Relaxed structures: Cd2SeTe

Films of Cd2SeTe with (11-20) faces were cut to different thicknesses. Each has the bulk's composition, and bare surfaces. Indices refer to the conventional cell of the ordered crystal (R3m). On the cubic axes of the simpler crystal in which Se and Te aren't told apart, (11-20) is of the type {110}. The in-plane lattice was held at the bulk's, and all atoms relaxed.

The (11-20) surface of Cd2SeTe (R3m), 4.5 Å film, relaxed in PBEsol (VASP):
8
Lattice="7.7066 0 0 -2.57 7.2674 0 0 0 15.2254" pbc="T T F"
Te 4.039 2.592 6.124
Se -1.09 6.221 6.394
Cd 3.624 0.117 7.294
Cd 6.268 3.789 7.254
Cd 2.339 3.75 7.931
Cd 7.553 0.155 7.972
Se 0.195 2.587 8.831
Te 2.754 6.226 9.102

The (11-20) surface of Cd2SeTe (R3m), 6.7 Å film, relaxed in PBEsol (VASP):
12
Lattice="7.7066 0 0 -2.57 7.2674 0 0 0 17.4507" pbc="T T F"
Te 3.849 2.766 6.216
Se -1.274 6.316 6.426
Cd 3.58 0.13 6.923
Cd 6.278 3.798 7.029
Se 0.174 2.593 8.725
Cd 2.738 3.413 8.725
Te 2.75 6.239 8.725
Cd -2.278 7.154 8.725
Cd 6.278 3.798 10.422
Cd 3.58 0.13 10.527
Se -1.274 6.316 11.025
Te 3.849 2.766 11.235

The (11-20) surface of Cd2SeTe (R3m), 8.9 Å film, relaxed in PBEsol (VASP):
16
Lattice="7.7066 0 0 -2.57 7.2674 0 0 0 19.6761" pbc="T T F"
Te 3.891 2.732 6.088
Se -1.261 6.318 6.45
Cd 3.552 0.183 7.066
Cd 6.197 3.827 7.157
Cd 2.605 3.5 8.433
Cd -2.376 7.23 8.624
Se 0.115 2.64 8.811
Te 2.684 6.274 8.878
Te 3.969 2.641 10.798
Se -1.17 6.274 10.865
Cd -1.091 3.596 11.052
Cd 1.32 7.134 11.244
Cd 7.482 0.193 12.519
Cd 2.267 3.816 12.61
Se 0.024 2.684 13.226
Te 2.606 6.366 13.588
